ZrMoSiGe (Pmm2)

This crystal was derived from TiMoSiGe (Pmm2; itself made from TiSi by substitution) by replacing Ti by Zr.

Method
PBEsol: plane-wave DFT, gave the structure
HSE06: hybrid DFT, relaxed for itself
PET-OMAD-S: machine-learned potential, relaxed for itself
r2SCAN: meta-GGA DFT, relaxed for itself

Computing times, on virtual CPUs of a shared AMD EPYC server
Method | k-points | One run
PBEsol | 13×5×7 | 71 s on 1 CPU
r2SCAN | 13×5×7 | 1.9 min on 1 CPU
HSE06 | 11×4×6 | 57 s on 6 CPUs
PET-OMAD-S | n/a | under 1 s on 1 CPU
One run is the wall time to compute the 8-atom cell from scratch, at fixed geometry with those k-points, plus any analysis of its bands, orbitals and charges, which differs between methods.

HSE06 tends to make a metal's bands too wide and its moments too large, so a GGA is often nearer to measurement. The density of states is a broadened average over interpolated bands, and can be 20% or more from the value at the Fermi level itself.

Structure
The crystal is orthorhombic (Pmm2). Its primitive cell in fractional coordinates:
a, b, c = 3.066, 8.158, 5.318 Å; α, β, γ = 90°, 90°, 90°
Si 0.5 0.227 0.135
Si 0.5 0.773 0.135
Zr 0 0.5 0.9704
Zr 0.5 0.5 0.463
Ge 0 0.768 0.634
Ge 0 0.232 0.634
Mo 0.5 0 0.4631
Mo 0 0 0.9714

Properties
Property | PBEsol | HSE06 | PET-OMAD-S | r2SCAN
Formation energy (eV/atom) | −0.350 | −0.296 | −0.394 | −0.256
Volume per atom (Å³) | 16.63 | 16.99 | 16.97 | 17.20
Bulk modulus (GPa) | 153 | n/a | 136 | n/a
Density of states at E_F (states/eV per atom) | 0.57 | 0.46 | n/a | 0.69
Shear modulus (GPa) | 69 | n/a | 53 | n/a
Debye temperature from elasticity (K) | 404 | n/a | 357 | n/a
Highest phonon at Γ (cm⁻¹) | 375 | n/a | 407 | n/a

It has no band gap in PBEsol, and the states at the Fermi level are mainly Mo d and Zr d. It has none in HSE06 either.

Stability
At 0 K, PBEsol finds an imaginary vibration in a supercell of 128 atoms, which may only come from too few k-points.